Relaxed structures: CsRbSr2I6

In CsRbSr2I6 at 2 GPa, every Sr atom was replaced by Ge, Sn or Ba. Each began in the structure of CsRbSr2I6, and the atoms and the lattice relaxed at 2 GPa within its symmetry.

CsRbGe2I6 (P4/mmm), at 2 GPa, relaxed in PBEsol (VASP):
{"group": "P4/mmm", "cell": {"a": 5.702, "c": 11.393}, "sites": [["Cs", "1b", 0, 0, 0.5], ["Ge", "2h", 0.5, 0.5, 0.2498], ["I", "1c", 0.5, 0.5, 0], ["I", "1d", 0.5, 0.5, 0.5], ["I", "4i", 0, 0.5, 0.2466], ["Rb", "1a", 0, 0, 0]]}

CsRbSn2I6 (P4/mmm), at 2 GPa, relaxed in PBEsol (VASP):
{"group": "P4/mmm", "cell": {"a": 5.965, "c": 11.916}, "sites": [["Cs", "1b", 0, 0, 0.5], ["I", "1c", 0.5, 0.5, 0], ["I", "1d", 0.5, 0.5, 0.5], ["I", "4i", 0, 0.5, 0.2464], ["Rb", "1a", 0, 0, 0], ["Sn", "2h", 0.5, 0.5, 0.2498]]}

CsRbBa2I6 (P4/mmm), at 2 GPa, relaxed in PBEsol (VASP):
{"group": "P4/mmm", "cell": {"a": 6.392, "c": 12.784}, "sites": [["Ba", "2h", 0.5, 0.5, 0.2499], ["Cs", "1b", 0, 0, 0.5], ["I", "1c", 0.5, 0.5, 0], ["I", "1d", 0.5, 0.5, 0.5], ["I", "4i", 0, 0.5, 0.2467], ["Rb", "1a", 0, 0, 0]]}
